Relaxed structures: RuSb2

In RuSb2, one Sb atom in 16 was replaced by Sn, Pb or Bi. All runs used one cell of 24 atoms, in which the atoms and the lattice relaxed.

Sn substituting for Sb in RuSb2 (Pnnm), 1 in 16, relaxed in PBEsol (VASP):
24
Lattice="0.0072 6.3487 -5.9763 -0.0072 6.3487 5.9763 6.6618 0 -5.9843" pbc="T T T"
Sb 5.707 4.763 -7.874
Sb 5.707 7.935 -7.874
Sb 2.408 6.349 -7.083
Ru 6.658 3.177 -5.986
Ru 0.037 6.349 -6.002
Ru 6.658 9.52 -5.986
Sb 4.277 3.15 -4.881
Sb 4.29 6.349 -4.882
Sb 4.277 9.547 -4.881
Sb 0.952 4.767 -4.098
Sb 0.952 7.93 -4.098
Ru 3.318 1.616 -2.965
Ru 3.326 4.763 -3.005
Ru 3.326 7.934 -3.005
Ru 3.318 11.081 -2.965
Sb 5.699 4.765 -1.896
Sb 5.699 7.932 -1.896
Sb 2.373 3.184 -1.099
Sb 2.392 6.349 -1.104
Sb 2.373 9.513 -1.099
Ru 0 6.349 -0.001
Sn 4.302 6.349 1.107
Sb 0.95 4.76 1.892
Sb 0.95 7.938 1.892

Pb substituting for Sb in RuSb2 (Pnnm), 1 in 16, relaxed in PBEsol (VASP):
24
Lattice="0.0144 6.3635 -5.9882 -0.0144 6.3635 5.9882 6.6813 0 -6.0043" pbc="T T T"
Sb 5.723 4.77 -7.895
Sb 5.723 7.957 -7.895
Sb 2.441 6.363 -7.101
Ru 6.678 3.186 -6.004
Ru 0.086 6.363 -6.04
Ru 6.678 9.541 -6.004
Sb 4.291 3.172 -4.888
Sb 4.308 6.363 -4.891
Sb 4.291 9.555 -4.888
Sb 0.96 4.778 -4.111
Sb 0.96 7.949 -4.111
Ru 3.317 1.646 -2.951
Ru 3.335 4.778 -3.012
Ru 3.335 7.949 -3.012
Ru 3.317 11.081 -2.951
Sb 5.72 4.773 -1.914
Sb 5.72 7.954 -1.914
Sb 2.34 6.363 -1.164
Sb 2.379 3.199 -1.092
Sb 2.379 9.528 -1.092
Ru 0 6.363 0.004
Pb 4.312 6.363 1.084
Sb 0.948 4.765 1.902
Sb 0.948 7.962 1.902

Bi substituting for Sb in RuSb2 (Pnnm), 1 in 16, relaxed in PBEsol (VASP):
24
Lattice="0.0105 6.366 -5.9704 -0.0105 6.366 5.9704 6.6893 0 -5.9821" pbc="T T T"
Sb 5.733 4.771 -7.874
Sb 5.733 7.961 -7.874
Sb 2.419 6.366 -7.066
Ru 0.064 6.366 -5.998
Ru 6.68 6.366 -5.98
Sb 4.304 3.194 -4.88
Sb 4.306 6.366 -4.88
Sb 4.304 9.538 -4.88
Sb 0.964 4.774 -4.08
Sb 0.964 7.958 -4.08
Ru 3.332 1.62 -2.962
Ru 3.345 4.777 -2.99
Ru 3.345 7.955 -2.99
Ru 3.332 11.112 -2.962
Sb 5.736 4.773 -1.911
Sb 5.736 7.959 -1.911
Sb 2.386 3.192 -1.083
Sb 2.334 6.366 -1.139
Sb 2.386 9.54 -1.083
Ru 0.002 3.185 0.003
Ru 0.002 9.547 0.003
Bi 4.287 6.366 1.046
Sb 0.95 4.772 1.899
Sb 0.95 7.96 1.899

Bi substituting for Sb in RuSb2 (Pnnm), 1 in 16, relaxed in r2SCAN+rVV10 (VASP):
24
Lattice="0.0102 6.4179 -5.9826 -0.0102 6.4179 5.9826 6.7236 0 -5.994" pbc="T T T"
Sb 5.77 4.809 -7.889
Sb 5.77 8.026 -7.889
Sb 2.438 6.418 -7.08
Ru 0.063 6.418 -6.01
Ru 6.715 6.418 -5.993
Sb 4.315 3.219 -4.89
Sb 4.319 6.418 -4.891
Sb 4.315 9.616 -4.89
Sb 0.96 4.813 -4.089
Sb 0.96 8.022 -4.089
Ru 3.348 1.633 -2.967
Ru 3.361 4.817 -2.997
Ru 3.361 8.019 -2.997
Ru 3.348 11.202 -2.967
Sb 5.774 4.813 -1.915
Sb 5.774 8.023 -1.915
Sb 2.407 3.218 -1.087
Sb 2.36 6.418 -1.138
Sb 2.407 9.618 -1.087
Ru 0.001 3.21 0.002
Ru 0.001 9.625 0.002
Bi 4.306 6.418 1.052
Sb 0.946 4.81 1.903
Sb 0.946 8.025 1.903
